Triclinic Ba4Pt4Ga6SnPb from first principles

Ba4Pt4Ga6SnPb was built from Ba2Pt2Ga3Sn (Cm) by replacing 50% of the Sn by Pb in an ordered pattern.

We optimised the atoms and lattice with plane-wave r2SCAN in VASP. We then ran N12 (VASP) on the result. For comparison we relaxed it with PBEsol (VASP) and the machine-learned potential PET-OMAD-S.

Computing times, on virtual CPUs of a shared Intel Xeon server
Method | k-points | One run
r2SCAN (VASP) | 5×5×5 | not given
r2SCAN (GPAW) | 5×5×5 | 14 min on 8 CPUs
PBEsol (VASP) | 5×5×5 | not given
N12 (VASP) | 5×5×5 | not given
PET-OMAD-S | n/a | under 1 s on 1 CPU
One run is the wall time to compute the 16-atom cell from scratch, at fixed geometry with those k-points, plus any analysis of its bands, orbitals and charges, which differs between methods.

N12 is a nonseparable gradient functional of the Minnesota family, fitted to molecules and solids. The density of states is a broadened average over interpolated bands, and can be 20% or more from the value at the Fermi level itself.

The crystal is triclinic, P1 (No. 1), with a = 6.583 Å, b = 8.579 Å, c = 8.605 Å, α = 60.1°, β = 81.4°, γ = 70.9°. Its sites are Ga (0.733, 0.462, 0.708), (0.741, 0.959, 0.712), (0.456, 0.535, 0.205), (0.461, 0.032, 0.203), (0.447, 0.225, 0.828), (0.451, 0.721, 0.830); Pb (0.798, 0.642, 0.316); Sn (0.773, 0.146, 0.322); Ba (0.003, 0.006, 0.996), (0.004, 0.497, 0.995), (0.213, 0.695, 0.511), (0.211, 0.186, 0.515); Pt (0.530, 0.864, 0.006), (0.537, 0.360, 0.011), (0.643, 0.323, 0.528), (0.645, 0.827, 0.528).

At 0 K, PET-OMAD-S finds no imaginary vibration in a supercell of 32 atoms.

Formation energy (eV/atom): r2SCAN gives −0.771, PBEsol gives −0.700, PET-OMAD-S gives −0.691
Volume per atom (Å³): r2SCAN gives 24.89, PBEsol gives 24.02, PET-OMAD-S gives 23.98
Bulk modulus (GPa): PET-OMAD-S gives 56
Density of states within 0.4 eV of E_F (states/eV per atom): r2SCAN gives 0.48, PBEsol gives 0.51, N12 gives 0.53

It has no band gap in r2SCAN.